CsClF2 (R-3m)

The starting structure is a calculated one from the Open Quantum Materials Database.

How was it computed?
The geometry is from r2SCAN (our DFT code, 500 eV cutoff) under symmetry constraints. Single-point runs followed with the hybrid HSE06 (VASP). Values from PBEsol (VASP) follow a separate relaxation.

Computing times, on virtual CPUs of a shared AMD EPYC server
Method | k-points | One run
r2SCAN (our DFT code) | 7×7×7 | 29 s on 1 CPU
PBEsol (VASP) | 7×7×7 | not given
r2SCAN+D4 (our DFT code) | 7×7×7 | 47 s on 1 CPU
MS1 (VASP) | 7×7×7 | not given
r2SCANh (VASP) | 4×4×4 | not given
HSE06 (VASP) | 4×4×4 | not given
RPA@r2SCAN (VASP) | n/a | not given
One run is the wall time to compute the 4-atom cell from scratch, at fixed geometry with those k-points, plus any analysis of its bands, orbitals and charges, which differs between methods. The RPA's time for a cell covers about twenty starts of its program, on the primitive cell and several k-meshes, which count as one run.

Where are the atoms?
data_CsClF2
_symmetry_space_group_name_H-M 'R-3m'
_symmetry_Int_Tables_number 166
_cell_length_a 5.018
_cell_length_b 5.018
_cell_length_c 16.274
_cell_angle_alpha 90
_cell_angle_beta 90
_cell_angle_gamma 120
loop_
_atom_site_label
_atom_site_fract_x
_atom_site_fract_y
_atom_site_fract_z
F1 0 0 0.3852
Cl1 0 0 0.5
Cs1 0 0 0

Cs has 6 F at 3.02 Å.

What does the calculation predict?
Property | r2SCAN | HSE06 | PBEsol
Band gap (eV) | 4.10 | 5.52 | 3.49
Formation energy (eV/atom) | −1.826 | n/a | −1.761
Volume per atom (Å³) | 29.58 | n/a | 29.37
Mean static permittivity | 6.2 | n/a | 6.5
Harmonic-mean electron mass (m_e) | 1.642 | n/a | 1.423
Mean electronic permittivity | 2.04 | n/a | 2.10

In r2SCAN the gap is indirect; the valence edge is mainly Cl p and F p; the conduction edge is mainly Cl p and F p. The cohesive energies that follow leave out zero-point motion and spin-orbit coupling. Auxiliary-field quantum Monte Carlo (AFQMC, in our DFT code with VASP) gives a cohesive energy of 2.70 ± 0.08 eV/atom at the r2SCAN geometry, while PBEsol gives 3.02, r2SCAN gives 2.74, Hartree-Fock gives 1.34 and the RPA on Hartree-Fock's orbitals gives 2.40.

What is known of its stability?
At 0 K, r2SCAN finds no imaginary vibration at the zone centre, though PBEsol finds almost no stiffness against one strain. The RPA's numerical error is about 5 meV per atom in a crystal with a clear gap and 15 in one without, or at times three times that, so it doesn't resolve smaller differences. In RPA@r2SCAN (VASP), at the r2SCAN geometry, this crystal's formation energy from the elements is −1.740 eV/atom.